Computed properties of TiNbCu2Si4 (P4mm)

The starting structure is a calculated one from the Open Quantum Materials Database.

Structure relaxed by r2SCAN in a DFT program. Relaxed separately: PBEsol and the machine-learned potential PET-OMAD-S.

Computing times, on virtual CPUs of a shared AMD EPYC server
Method | k-points | One run
r2SCAN | 11×11×5 | 51 s on 1 CPU
PBEsol | 11×11×5 | 44 s on 1 CPU
r2SCAN+SOC | 11×11×5 | 2.4 min on 1 CPU
HSE06 | 9×9×4 | 67 s on 4 CPUs
PET-OMAD-S | n/a | under 1 s on 1 CPU
One run is the wall time to compute the 8-atom cell from scratch, at fixed geometry with those k-points, plus any analysis of its bands, orbitals and charges, which differs between methods.

The resistivity is only the part that phonons cause in a perfect, ordered crystal, by the Boltzmann equation with harmonic phonons and no thermal expansion. In tests, half of 74 compounds measured 1.1 to 2 times r2SCAN's value, or 1.2 to 2.1 times PBEsol's, in part from their defects. A quarter measured more, carbides often several times as much, and a few about a third less than was computed. The mean over directions is the inverse of the mean conductivity, and is near a polycrystal's value. The density of states is a broadened average over interpolated bands, and can be 20% or more from the value at the Fermi level itself.

The crystal is tetragonal, P4mm (No. 99), with a = 3.564 Å, c = 8.677 Å. Its sites are Si 1a (0, 0, 0.552), 1b (1/2, 1/2, 0.920), 2c (0, 1/2, 0.224); Ti 1a (0, 0, 0.999); Cu 2c (0, 1/2, 0.735); Nb 1b (1/2, 1/2, 0.455).

Property | r2SCAN | PBEsol | PET-OMAD-S
Formation energy (eV/atom) | −0.456 | −0.537 | −0.523
Volume per atom (Å³) | 13.78 | 13.57 | 13.56
Resistivity from phonons at 300 K (mean over directions), in μΩ cm | 19.3 | 19.1 | n/a
Bulk modulus (GPa) | n/a | 162 | 143
Density of states at E_F (states/eV per atom) | 0.21 | 0.23 | n/a

It has no band gap in r2SCAN, and the states at the Fermi level are mainly Ti d, Nb d and Si p. It has none in HSE06 either.

At 0 K, r2SCAN finds no imaginary vibration in a supercell of 256 atoms.